Crystal record: CdIn2SiAs4 (I-42m)

The starting structure is a calculated one from the Alexandria database (agm004872325).

Method
Structure relaxed by HSE06 in the program VASP. Relaxed separately: r2SCAN (VASP) and the machine-learned potential PET-OMat-S.

Computing times, on virtual CPUs of a shared Intel Xeon server
Method | k-points | One run
HSE06 (VASP) | 2×2×2 | not given
r2SCAN (VASP) | 6×6×6 | not given
rSCAN (GPAW) | 6×6×6 | 7.4 min on 4 CPUs
PBEsol0 (VASP) | 3×3×3 | not given
G0W0@r2SCAN (VASP) | 3×3×3 | not given
evGW0@r2SCAN (VASP) | 3×3×3 | not given
PET-OMat-S | n/a | under 1 s on 1 CPU
One run is the wall time to compute the 8-atom cell from scratch, at fixed geometry with those k-points, plus any analysis of its bands, orbitals and charges, which differs between methods. Semilocal runs correct the energies, forces and stresses of HSE06 (VASP) and PBEsol0 (VASP) for a coarse k-mesh, and a single run's time leaves them out.

The HSE06 k-mesh is coarse, which can put its gap about 0.1 eV off.

Structure
data_CdIn2SiAs4
_symmetry_space_group_name_H-M 'I-42m'
_symmetry_Int_Tables_number 121
_cell_length_a 6.007
_cell_length_b 6.007
_cell_length_c 11.582
_cell_angle_alpha 90
_cell_angle_beta 90
_cell_angle_gamma 90
loop_
_atom_site_label
_atom_site_fract_x
_atom_site_fract_y
_atom_site_fract_z
Si1 0 0 0.5
As1 0.2715 0.2715 0.1166
Cd1 0 0 0
In1 0 0.5 0.25

Properties
Band gap (eV): HSE06 gives 0.99, r2SCAN gives 0.59
Formation energy (eV/atom): HSE06 gives −0.287, r2SCAN gives −0.294, PET-OMat-S gives −0.169
Volume per atom (Å³): HSE06 gives 26.12, r2SCAN gives 26.19, PET-OMat-S gives 27.21
Bulk modulus (GPa): HSE06 gives 60, r2SCAN gives 63, PET-OMat-S gives 53
Harmonic-mean electron mass (m_e): r2SCAN gives 0.043

In HSE06 the gap is direct; the valence edge is mainly As p; the conduction edge is mainly As s and In s. The self-consistent evGW0@r2SCAN in the program VASP gives a band gap of 0.97 eV. The hybrid PBEsol0 in the program VASP disagrees on the band gap, giving 1.64 eV. vdW-DF3-opt2 typically makes a semiconductor's gap 1.2 eV too narrow. VdW-DF3-opt2 in the program Quantum ESPRESSO disagrees on the band gap, giving 0.00 eV.

Stability
At 0 K, PBEsol in the program VASP finds no imaginary vibration at the zone centre.